Relaxed structures: CoSi2

In CoSi2, a fraction x of the Co atoms was replaced by Ni. Every composition used one cell of 12 atoms with 4 of these sites, and the atoms and the lattice relaxed.

Co3NiSi8 (Pm-3m), relaxed in PBEsol (VASP):
{"group": "Pm-3m", "cell": {"a": 5.323}, "sites": [["Co", "3c", 0, 0.5, 0.5], ["Ni", "1a", 0, 0, 0], ["Si", "8g", 0.252, 0.252, 0.252]]}

CoNi3Si8 (Pm-3m), relaxed in PBEsol (VASP):
{"group": "Pm-3m", "cell": {"a": 5.356}, "sites": [["Co", "1b", 0.5, 0.5, 0.5], ["Ni", "3d", 0, 0, 0.5], ["Si", "8g", 0.2518, 0.2518, 0.2518]]}
